Relaxed structures: HfZrCN

In HfZrCN, one Hf atom in 9 was replaced by Na, Ti or Mo. All runs used one cell of 36 atoms, in which the atoms and the lattice relaxed.

Na substituting for Hf in HfZrCN (P3m1), 1 in 9, relaxed in r2SCAN (VASP):
{"group": "R3m", "cell": {"a": 9.637, "c": 16.605}, "sites": [["C", "9b", 0.2163, 0.4327, 0.2756], ["C", "9b", 0.2218, 0.4436, 0.613], ["C", "9b", 0.2219, 0.111, 0.2779], ["Hf", "3a", 0, 0, 0.0265], ["Hf", "3a", 0, 0, 0.3582], ["Hf", "18c", 0.0038, 0.3333, 0.3601], ["N", "9b", 0.2144, 0.4288, 0.4462], ["N", "9b", 0.2202, 0.4404, 0.7752], ["N", "9b", 0.2218, 0.1109, 0.4417], ["Na", "3a", 0, 0, 0.6989], ["Zr", "9b", 0.1098, 0.2195, 0.5304], ["Zr", "9b", 0.1098, 0.2197, 0.1954], ["Zr", "9b", 0.1107, 0.5554, 0.5298]]}

Na substituting for Hf in HfZrCN (P3m1), 1 in 9, relaxed in PBEsol (VASP):
{"group": "R3m", "cell": {"a": 9.586, "c": 16.447}, "sites": [["C", "9b", 0.2166, 0.4333, 0.2759], ["C", "9b", 0.2218, 0.1109, 0.2779], ["C", "9b", 0.2219, 0.4438, 0.6127], ["Hf", "3a", 0, 0, 0.0266], ["Hf", "3a", 0, 0, 0.359], ["Hf", "18c", 0, 0.3367, 0.027], ["N", "9b", 0.2149, 0.4298, 0.4462], ["N", "9b", 0.2205, 0.4409, 0.7754], ["N", "9b", 0.2217, 0.1109, 0.4422], ["Na", "3a", 0, 0, 0.6986], ["Zr", "9b", 0.1098, 0.2195, 0.5301], ["Zr", "9b", 0.1099, 0.2197, 0.1949], ["Zr", "9b", 0.1108, 0.5554, 0.5293]]}

Ti substituting for Hf in HfZrCN (P3m1), 1 in 9, relaxed in r2SCAN (VASP):
{"group": "R3m", "cell": {"a": 9.587, "c": 16.546}, "sites": [["C", "9b", 0.2171, 0.1086, 0.6133], ["C", "9b", 0.222, 0.4441, 0.9458], ["C", "9b", 0.2221, 0.4443, 0.6119], ["Hf", "3a", 0, 0, 0.0268], ["Hf", "3a", 0, 0, 0.3602], ["Hf", "18c", 0.0002, 0.3319, 0.6937], ["N", "9b", 0.2218, 0.1109, 0.7753], ["N", "9b", 0.2221, 0.4443, 0.1097], ["N", "9b", 0.2221, 0.4443, 0.7763], ["Ti", "3a", 0, 0, 0.6879], ["Zr", "9b", 0.1105, 0.5552, 0.8634], ["Zr", "9b", 0.1107, 0.2215, 0.8619], ["Zr", "9b", 0.1111, 0.5556, 0.1966]]}

Ti substituting for Hf in HfZrCN (P3m1), 1 in 9, relaxed in PBEsol (VASP):
{"group": "R3m", "cell": {"a": 9.532, "c": 16.397}, "sites": [["C", "9b", 0.2168, 0.1084, 0.9466], ["C", "9b", 0.222, 0.444, 0.279], ["C", "9b", 0.2221, 0.4441, 0.9451], ["Hf", "3a", 0, 0, 0.3605], ["Hf", "3a", 0, 0, 0.6939], ["Hf", "18c", 0.0003, 0.332, 0.0274], ["N", "9b", 0.2207, 0.1103, 0.1085], ["N", "9b", 0.2221, 0.4441, 0.4432], ["N", "9b", 0.2222, 0.1111, 0.4432], ["Ti", "3a", 0, 0, 0.0221], ["Zr", "9b", 0.1103, 0.5552, 0.1964], ["Zr", "9b", 0.1107, 0.2213, 0.1948], ["Zr", "9b", 0.111, 0.2221, 0.863]]}

Mo substituting for Hf in HfZrCN (P3m1), 1 in 9, relaxed in r2SCAN (VASP):
{"group": "R3m", "cell": {"a": 9.578, "c": 16.552}, "sites": [["C", "9b", 0.2164, 0.1082, 0.9461], ["C", "9b", 0.2219, 0.4438, 0.2794], ["C", "9b", 0.2221, 0.4441, 0.9447], ["Hf", "3a", 0, 0, 0.3613], ["Hf", "3a", 0, 0, 0.693], ["Hf", "18c", 0.0013, 0.3315, 0.0273], ["Mo", "3a", 0, 0, 0.0195], ["N", "9b", 0.2208, 0.1104, 0.1077], ["N", "9b", 0.2219, 0.1109, 0.776], ["N", "9b", 0.222, 0.111, 0.4431], ["Zr", "9b", 0.1096, 0.5548, 0.1969], ["Zr", "9b", 0.1096, 0.5548, 0.5303], ["Zr", "9b", 0.1106, 0.5553, 0.8632]]}

Mo substituting for Hf in HfZrCN (P3m1), 1 in 9, relaxed in PBEsol (VASP):
{"group": "R3m", "cell": {"a": 9.523, "c": 16.399}, "sites": [["C", "9b", 0.2152, 0.1076, 0.613], ["C", "9b", 0.2218, 0.4436, 0.9461], ["C", "9b", 0.2219, 0.4438, 0.6113], ["Hf", "3a", 0, 0, 0.0283], ["Hf", "3a", 0, 0, 0.3603], ["Hf", "18c", 0.0013, 0.3319, 0.6943], ["Mo", "3a", 0, 0, 0.6865], ["N", "9b", 0.2185, 0.1093, 0.7742], ["N", "9b", 0.2217, 0.1109, 0.1101], ["N", "9b", 0.2222, 0.4443, 0.1096], ["Zr", "9b", 0.1095, 0.5548, 0.8632], ["Zr", "9b", 0.1098, 0.5549, 0.1962], ["Zr", "9b", 0.1109, 0.5555, 0.5293]]}
